Relaxed structures: K2MoAgBr6

In K2MoAgBr6, every Mo atom was replaced by Cr or W. Each began in the structure of K2MoAgBr6, and the atoms and the lattice relaxed within its symmetry.

K2MoAgBr6 (Fm-3m), spin-polarized, unstable to distortion according to a learned potential, relaxed in PBEsol (VASP):
{"group": "Fm-3m", "cell": {"a": 10.635}, "sites": [["Ag", "4b", 0, 0, 0.5], ["Br", "24e", 0, 0, 0.2419], ["K", "8c", 0.25, 0.25, 0.25], ["Mo", "4a", 0, 0, 0]]}
